Relaxed structures: Ba2IrCu

Biaxial strain was applied to Ba2IrCu in the (0001) plane. Positive strain is tensile. The atoms and the rest of the lattice relaxed, so that the only stress is the imposed one.

Ba2IrCu (R3m), relaxed in LDA (Quantum ESPRESSO):
{"group": "R3m", "cell": {"a": 4.301, "c": 23.988}, "sites": [["Ba", "3a", 0, 0, 0.163], ["Ba", "3a", 0, 0, 0.9986], ["Cu", "3a", 0, 0, 0.7476], ["Ir", "3a", 0, 0, 0.4141]]}

Ba2IrCu (R3m), relaxed in r2SCAN+SOC (our DFT code):
{"group": "R3m", "cell": {"a": 4.384, "c": 25.474}, "sites": [["Ba", "3a", 0, 0, 0.8394], ["Ba", "3a", 0, 0, 0.9989], ["Cu", "3a", 0, 0, 0.2524], ["Ir", "3a", 0, 0, 0.5858]]}

Ba2IrCu (R3m), relaxed in mBEEF (VASP):
{"group": "R3m", "cell": {"a": 4.384, "c": 25.663}, "sites": [["Ba", "3a", 0, 0, 0.8415], ["Ba", "3a", 0, 0, 0.9969], ["Cu", "3a", 0, 0, 0.2523], ["Ir", "3a", 0, 0, 0.5859]]}

Ba2IrCu (R3m), -1.5% biaxial strain in the (0001) plane, relaxed in r2SCAN (our DFT code):
{"group": "R3m", "cell": {"a": 4.323, "c": 25.58}, "sites": [["Ba", "3a", 0, 0, 0.0006], ["Ba", "3a", 0, 0, 0.1611], ["Cu", "3a", 0, 0, 0.7476], ["Ir", "3a", 0, 0, 0.4142]]}

Ba2IrCu (R3m), -1.5% biaxial strain in the (0001) plane, relaxed in PBEsol (our DFT code):
{"group": "R3m", "cell": {"a": 4.282, "c": 24.736}, "sites": [["Ba", "3a", 0, 0, 0.1622], ["Ba", "3a", 0, 0, 0.9995], ["Cu", "3a", 0, 0, 0.7476], ["Ir", "3a", 0, 0, 0.4142]]}

Ba2IrCu (R3m), -1.5% biaxial strain in the (0001) plane, relaxed in HSE06 (our DFT code):
{"group": "R3m", "cell": {"a": 4.37, "c": 25.25}, "sites": [["Ba", "3a", 0, 0, 0.0015], ["Ba", "3a", 0, 0, 0.1602], ["Cu", "3a", 0, 0, 0.7475], ["Ir", "3a", 0, 0, 0.4142]]}

Ba2IrCu (R3m), -0.75% biaxial strain in the (0001) plane, relaxed in r2SCAN (our DFT code):
{"group": "R3m", "cell": {"a": 4.356, "c": 25.516}, "sites": [["Ba", "3a", 0, 0, 0.001], ["Ba", "3a", 0, 0, 0.1607], ["Cu", "3a", 0, 0, 0.7476], ["Ir", "3a", 0, 0, 0.4142]]}

Ba2IrCu (R3m), -0.75% biaxial strain in the (0001) plane, relaxed in PBEsol (our DFT code):
{"group": "R3m", "cell": {"a": 4.314, "c": 24.646}, "sites": [["Ba", "3a", 0, 0, 0.0001], ["Ba", "3a", 0, 0, 0.8382], ["Cu", "3a", 0, 0, 0.2524], ["Ir", "3a", 0, 0, 0.5858]]}

Ba2IrCu (R3m), -0.75% biaxial strain in the (0001) plane, relaxed in HSE06 (our DFT code):
{"group": "R3m", "cell": {"a": 4.404, "c": 25.19}, "sites": [["Ba", "3a", 0, 0, 0.0018], ["Ba", "3a", 0, 0, 0.1599], ["Cu", "3a", 0, 0, 0.7475], ["Ir", "3a", 0, 0, 0.4142]]}

Ba2IrCu (R3m), +0.75% biaxial strain in the (0001) plane, relaxed in r2SCAN (our DFT code):
{"group": "R3m", "cell": {"a": 4.422, "c": 25.375}, "sites": [["Ba", "3a", 0, 0, 0.8401], ["Ba", "3a", 0, 0, 0.9982], ["Cu", "3a", 0, 0, 0.2524], ["Ir", "3a", 0, 0, 0.5858]]}

Ba2IrCu (R3m), +0.75% biaxial strain in the (0001) plane, relaxed in PBEsol (our DFT code):
{"group": "R3m", "cell": {"a": 4.38, "c": 24.45}, "sites": [["Ba", "3a", 0, 0, 0.8388], ["Ba", "3a", 0, 0, 0.9995], ["Cu", "3a", 0, 0, 0.2524], ["Ir", "3a", 0, 0, 0.5859]]}

Ba2IrCu (R3m), +0.75% biaxial strain in the (0001) plane, relaxed in HSE06 (our DFT code):
{"group": "R3m", "cell": {"a": 4.47, "c": 25.072}, "sites": [["Ba", "3a", 0, 0, 0.8408], ["Ba", "3a", 0, 0, 0.9975], ["Cu", "3a", 0, 0, 0.2525], ["Ir", "3a", 0, 0, 0.5858]]}

Ba2IrCu (R3m), +1.5% biaxial strain in the (0001) plane, relaxed in r2SCAN (our DFT code):
{"group": "R3m", "cell": {"a": 4.455, "c": 25.301}, "sites": [["Ba", "3a", 0, 0, 0.8405], ["Ba", "3a", 0, 0, 0.9978], ["Cu", "3a", 0, 0, 0.2524], ["Ir", "3a", 0, 0, 0.5858]]}

Ba2IrCu (R3m), +1.5% biaxial strain in the (0001) plane, relaxed in PBEsol (our DFT code):
{"group": "R3m", "cell": {"a": 4.412, "c": 24.355}, "sites": [["Ba", "3a", 0, 0, 0.0008], ["Ba", "3a", 0, 0, 0.1609], ["Cu", "3a", 0, 0, 0.7476], ["Ir", "3a", 0, 0, 0.4141]]}

Ba2IrCu (R3m), +1.5% biaxial strain in the (0001) plane, relaxed in LDA (Quantum ESPRESSO):
{"group": "R3m", "cell": {"a": 4.366, "c": 23.755}, "sites": [["Ba", "3a", 0, 0, 0.1625], ["Ba", "3a", 0, 0, 0.9992], ["Cu", "3a", 0, 0, 0.7476], ["Ir", "3a", 0, 0, 0.4141]]}

Ba2IrCu (R3m), +1.5% biaxial strain in the (0001) plane, relaxed in r2SCAN+SOC (our DFT code):
{"group": "R3m", "cell": {"a": 4.45, "c": 25.323}, "sites": [["Ba", "3a", 0, 0, 0.8401], ["Ba", "3a", 0, 0, 0.9982], ["Cu", "3a", 0, 0, 0.2524], ["Ir", "3a", 0, 0, 0.5858]]}

Ba2IrCu (R3m), +1.5% biaxial strain in the (0001) plane, relaxed in mBEEF (VASP):
{"group": "R3m", "cell": {"a": 4.449, "c": 25.578}, "sites": [["Ba", "3a", 0, 0, 0.8423], ["Ba", "3a", 0, 0, 0.9961], ["Cu", "3a", 0, 0, 0.2523], ["Ir", "3a", 0, 0, 0.5859]]}

Ba2IrCu (R3m), +1.5% biaxial strain in the (0001) plane, relaxed in HSE06 (our DFT code):
{"group": "R3m", "cell": {"a": 4.503, "c": 25.012}, "sites": [["Ba", "3a", 0, 0, 0.0029], ["Ba", "3a", 0, 0, 0.1588], ["Cu", "3a", 0, 0, 0.7476], ["Ir", "3a", 0, 0, 0.4141]]}

Ba2IrCu (R3m), +1.5% biaxial strain in the (0001) plane, other dimensions held, relaxed in r2SCAN (our DFT code):
{"group": "R3m", "cell": {"a": 4.455, "c": 25.436}, "sites": [["Ba", "3a", 0, 0, 0.8408], ["Ba", "3a", 0, 0, 0.9975], ["Cu", "3a", 0, 0, 0.2524], ["Ir", "3a", 0, 0, 0.5858]]}

Ba2IrCu (R3m), +1.5% biaxial strain in the (0001) plane, other dimensions held, relaxed in PBEsol (our DFT code):
{"group": "R3m", "cell": {"a": 4.412, "c": 24.553}, "sites": [["Ba", "3a", 0, 0, 0.0013], ["Ba", "3a", 0, 0, 0.1604], ["Cu", "3a", 0, 0, 0.7476], ["Ir", "3a", 0, 0, 0.4142]]}

Ba2IrCu (R3m), +1.5% biaxial strain in the (0001) plane, other dimensions held, relaxed in HSE06 (our DFT code):
{"group": "R3m", "cell": {"a": 4.503, "c": 25.132}, "sites": [["Ba", "3a", 0, 0, 0.0032], ["Ba", "3a", 0, 0, 0.1585], ["Cu", "3a", 0, 0, 0.7475], ["Ir", "3a", 0, 0, 0.4142]]}
